Relaxed structures: In2GaAlO6

In In2GaAlO6, every O atom was replaced by S or Se. Each began in the structure of In2GaAlO6, and the atoms and the lattice relaxed within its symmetry.

In2GaAlSe6 (R3), relaxed in PBEsol (VASP):
{"group": "R3", "cell": {"a": 6.678, "c": 17.879}, "sites": [["Al", "3a", 0, 0, 0.6508], ["Ga", "3a", 0, 0, 0.1445], ["In", "3a", 0, 0, 0.3553], ["In", "3a", 0, 0, 0.8614], ["Se", "9b", 0.0171, 0.3814, 0.9146], ["Se", "9b", 0.021, 0.7156, 0.7481]]}
